Relaxed structures: Ge2As2Te5

In Ge2As2Te5, one Te atom in 20 (next to 6 Ge) was replaced by Sb or Bi. All runs used one cell of 36 atoms, in which the atoms and the lattice relaxed.

Sb substituting for Te (next to 6 Ge) in Ge2As2Te5 (P-3m1), 1 in 20, relaxed in rev-vdW-DF2 (VASP) (doubtful):
{"group": "P-3m1", "cell": {"a": 8.253, "c": 16.607}, "sites": [["As", "2c", 0, 0, 0.1727], ["As", "6i", 0.0025, 0.5013, 0.8213], ["Ge", "2d", "1/3", "2/3", 0.3909], ["Ge", "6i", 0.1627, 0.3253, 0.6036], ["Sb", "1b", 0, 0, 0.5], ["Te", "2d", "1/3", "2/3", 0.0833], ["Te", "2d", "1/3", "2/3", 0.7106], ["Te", "3f", 0, 0.5, 0.5], ["Te", "6i", 0.1663, 0.3327, 0.2888], ["Te", "6i", 0.1677, 0.3353, 0.919]]}
